Relaxed structures: SnSb

Films of SnSb with (100) faces were cut to different thicknesses. Each has the bulk's composition, and bare surfaces. Indices refer to the conventional cell of the ordered crystal (Pmna). On the tetragonal axes of the simpler crystal in which Sb and Sn aren't told apart, (100) is of the type {100}. The in-plane lattice was held at the bulk's, and all atoms relaxed.

SnSb (Pmna), relaxed in PBEsol (VASP):
{"group": "Pmna", "cell": {"a": 6.002, "b": 11.757, "c": 3.131}, "sites": [["Sb", "4h", 0, 0.3725, 0.3609], ["Sn", "4h", 0, 0.1231, 0.6729]]}

The (100) surface of SnSb (Pmna), 6.0 Å film, relaxed in PBEsol (VASP):
8
Lattice="11.7583 0 0 0 3.1307 0 0 0 16.0004" pbc="T T F"
Sb 2.911 0.979 6.61
Sb 0.029 2.934 6.61
Sn 5.854 0.397 6.678
Sn 8.844 0.386 6.678
Sn 5.854 1.951 9.322
Sn 8.844 1.962 9.322
Sb 2.911 1.369 9.39
Sb 0.029 2.544 9.39

The (100) surface of SnSb (Pmna), 9.0 Å film, relaxed in PBEsol (VASP):
12
Lattice="11.7583 0 0 0 3.1307 0 0 0 19.0009" pbc="T T F"
Sb 2.93 0.832 6.529
Sb 0.01 3.081 6.529
Sn 5.828 0.166 6.736
Sn 8.869 0.617 6.736
Sb 2.891 1.34 9.5
Sn 5.858 1.805 9.5
Sn 8.84 2.108 9.5
Sb 0.048 2.573 9.5
Sn 5.828 0.166 12.265
Sn 8.869 0.617 12.265
Sb 2.93 0.832 12.472
Sb 0.01 3.081 12.472

The (100) surface of SnSb (Pmna), 12.0 Å film, relaxed in PBEsol (VASP):
16
Lattice="11.7583 0 0 0 3.1307 0 0 0 22.0013" pbc="T T F"
Sb 2.919 0.901 6.464
Sb 0.021 3.013 6.464
Sn 5.853 0.385 6.841
Sn 8.845 0.398 6.841
Sb 2.877 1.342 9.373
Sb 0.063 2.572 9.373
Sn 8.861 1.919 9.553
Sn 5.837 1.995 9.553
Sn 5.837 0.353 12.448
Sn 8.861 0.429 12.448
Sb 2.877 1.006 12.628
Sb 0.063 2.907 12.628
Sn 8.845 1.95 15.16
Sn 5.853 1.963 15.16
Sb 2.919 1.447 15.537
Sb 0.021 2.466 15.537
